Computed properties of La3AgAu (Cmcm)

This crystal was modelled from La3Cu2 (I4/mmm) by replacing Cu by Au, then replacing 50% of the Au by Ag in an ordered pattern.

Method
We optimised the atoms and lattice with plane-wave r2SCAN in our DFT code, keeping the symmetry. For comparison we relaxed it with the hybrid HSE06 (our DFT code) and PBEsol (our DFT code).

Computing times, on virtual CPUs of a shared AMD EPYC server
Method | k-points | One run
r2SCAN (our DFT code) | 6×6×6 | 2.8 min on 1 CPU
r2SCAN (VASP) | 6×6×6 | not given
PBEsol (our DFT code) | 6×6×6 | 83 s on 1 CPU
r2SCAN+D3(BJ)-ATM (our DFT code) | 6×6×6 | 1.9 min on 1 CPU
HSE06 (our DFT code) | 6×6×6 | 1.7 min on 12 CPUs
One run is the wall time to compute the 10-atom cell from scratch, at fixed geometry with those k-points, plus any analysis of its bands, orbitals and charges, which differs between methods.

HSE06 tends to make a metal's bands too wide and its moments too large, so a GGA is often nearer to measurement. The density of states is a broadened average over interpolated bands, and can be 20% or more from the value at the Fermi level itself.

Properties
Formation energy (eV/atom): r2SCAN gives −0.437, HSE06 gives −0.418, PBEsol gives −0.383
Volume per atom (Å³): r2SCAN gives 29.12, HSE06 gives 29.92, PBEsol gives 27.12
Bulk modulus (GPa): r2SCAN gives 39, HSE06 gives 32, PBEsol gives 47
Density of states within 0.4 eV of E_F (states/eV per atom): r2SCAN gives 1.04, HSE06 gives 0.89, PBEsol gives 1.07
Shear modulus (GPa): r2SCAN gives 18, PBEsol gives 20

It has no band gap in r2SCAN, and the states at the Fermi level are mainly La d. It has none in HSE06 either.

Stability
At 0 K, PBEsol finds no imaginary vibration at the zone centre, though the machine-learned potential MACE-MPA-0 finds a vibration that is very soft or unstable.

Structure
The crystal is orthorhombic (Cmcm). Its primitive cell in extended XYZ format, in Å:
10
Lattice="3.8185 3.8185 0 3.8065 -3.8065 0 1.9093 1.9093 -10.0177" pbc="T T T"
Ag 1.909 1.909 -1.949
Ag 3.812 0.006 -8.069
Au 5.722 1.915 -1.839
Au 3.819 3.819 -8.179
La 1.909 1.909 -9.973
La 3.812 0.006 -0.045
La 1.909 1.909 -6.248
La 5.722 1.915 -6.36
La 3.812 0.006 -3.769
La 3.819 3.819 -3.657